La2V3Ni9As7 (P-6)

The starting structure is that of La2Cu9Mn3As7 (P-6), with Cu replaced by Ni, and Mn replaced by V.

VASP relaxed the atoms and the lattice in PBE, with PBE PAW potentials (V_pv, Ni_pv, As, La), a 520 eV cutoff, Gaussian smearing of 0.1 eV and 3×3×7 k-points along the computed cell's own vectors. The spins are collinear and spin–orbit coupling is left out, so no moment has an orbital part. An atom's moment is the part within a sphere round it, so the atoms' moments needn't add up to the cell's.

Computing times, on virtual CPUs of a shared Intel Xeon server
Method | k-points | Work | Runs | Total CPU time
PBE (VASP) | 3×3×7 | 1 cell of 21 atoms, relaxed | 4 | 5 h
A total includes any relaxation, mostly from another method's geometry, and further runs for band edges, spin states, other properties or references, whose cells and meshes can differ.

The PBE formation energy is against the pure elements, each relaxed by the same method, and has no fitted corrections. In a test on known compounds, such values lay typically 0.05 eV per atom from measured enthalpies, and over 0.18 in one case of ten. It doesn't show whether the crystal is stable against other compounds.

The crystal is hexagonal (P-6). Its 21-atom cell in extended XYZ format, in Å:
21
Lattice="9.5318 0 0 -4.7659 8.2547 0 0 0 3.8972" pbc="T T T"
V -0.012 7.256 1.949
V -1.512 4.617 1.949
V 1.524 4.637 1.949
Ni 3.352 0.774 0
Ni 7.186 2.516 0
Ni 3.76 4.965 0
Ni 1.948 6.716 0
Ni -2.025 6.584 0
Ni 0.077 3.209 0
Ni 7.08 0.313 1.949
Ni 5.721 5.975 1.949
Ni 1.497 1.967 1.949
As 5.712 0.588 0
As 6.167 4.653 0
As 2.419 3.014 0
As 3.324 6.341 1.949
As -2.387 7.963 1.949
As -0.937 2.206 1.949
As 0 5.503 0
La 0 0 0
La 4.766 2.752 1.949

Spin moments in μB, in the same order of atoms:
PBE: 0.00 0.00 0.00 0.00 0.00 0.00 0.00 0.00 0.00 0.00 0.00 0.00 0.00 0.00 0.00 0.00 0.00 0.00 0.00 0.00 0.00

Property | Method and value
Net spin moment of the 21-atom cell | PBE gives 0.00 μB
Formation energy | PBE gives −0.631 eV/atom
Volume | PBE gives 14.60 Å³ per atom

In PBE the state given has no atom with a moment of 0.1 μB or more, and no gap or one of under 0.1 eV. Its spins started with sizes of 2.5 μB on V and 1.5 μB on Ni. The crystal was first relaxed from a start with parallel spins, and two other patterns of signs were then tried at that geometry. Both ended with much the same moments as the first. An order that wasn't tried may lie lower. The relaxation kept the symmetry of the atoms and their starting spins. Any distortions of under 0.02 Å were then averaged out.